Computed properties of YLuNb2O8 (P-1)

This crystal was derived from YNbO4 (C2/c) by making a 2 + 2 superlattice of Y and Lu (001) planes.

VASP relaxed the cell in HSE06, with PBE PAW potentials (O, Y_sv, Nb_sv, Lu), a 520 eV cutoff, Gaussian smearing of 0.02 eV, 25% exact exchange screened at 0.2 1/Å, and energies, forces and stresses corrected to twice the k-points along each axis by r2SCAN's change. A copy was also relaxed with r2SCAN (VASP) and the machine-learned potential MACE-MPA-0+D3(BJ).

Computing times, on virtual CPUs of a shared Intel Xeon server
Method | k-points | One run
HSE06 (VASP) | 2×2×2 | 35 min on 16 CPUs
r2SCAN (VASP) | 3×3×3 | 3.4 min on 8 CPUs
MGGAC (VASP) | 3×3×3 | 5.4 min on 4 CPUs
DD-RSH-CAM (VASP) | 2×2×2 | 25 min on 16 CPUs
MACE-MPA-0+D3(BJ) | n/a | under 1 s on 1 CPU
One run is the wall time to compute the 24-atom cell from scratch, at fixed geometry with those k-points, plus any analysis of its bands, orbitals and charges, which differs between methods. One run of DD-RSH-CAM (VASP) leaves out the run for its permittivity. Semilocal runs correct the energies, forces and stresses of HSE06 (VASP) for a coarse k-mesh, and a single run's time leaves them out.

The HSE06 k-mesh is coarse, which can put its gap about 0.1 eV off.

Band gap (eV): HSE06 gives 5.28, r2SCAN gives 4.09
Formation energy (eV/atom): HSE06 gives −3.347, r2SCAN gives −3.501, MACE-MPA-0+D3(BJ) gives −3.330
Volume per atom (Å³): HSE06 gives 12.07, r2SCAN gives 12.10, MACE-MPA-0+D3(BJ) gives 12.24
Bulk modulus (GPa): MACE-MPA-0+D3(BJ) gives 153

In HSE06 the valence edge is mainly O p; the conduction edge is mainly Nb d.

At 0 K, MACE-MPA-0+D3(BJ) finds no imaginary vibration at the zone centre.

The crystal is triclinic, P-1 (No. 2), with a = 6.487 Å, b = 6.487 Å, c = 7.575 Å, α = 91.3°, β = 91.3°, γ = 114.6°. Its sites are O 2i (0.211, 0.629, 0.078), 2i (0.711, 0.132, 0.582), 2i (0.622, 0.039, 0.168), 2i (0.117, 0.538, 0.672), 2i (0.070, 0.137, 0.854), 2i (0.424, 0.360, 0.649), 2i (0.386, 0.323, 0.102), 2i (0.110, 0.177, 0.397); Lu 2i (0.996, 0.254, 0.125); Y 2i (0.504, 0.246, 0.375); Nb 2i (0.518, 0.732, 0.124), 2i (0.019, 0.231, 0.626).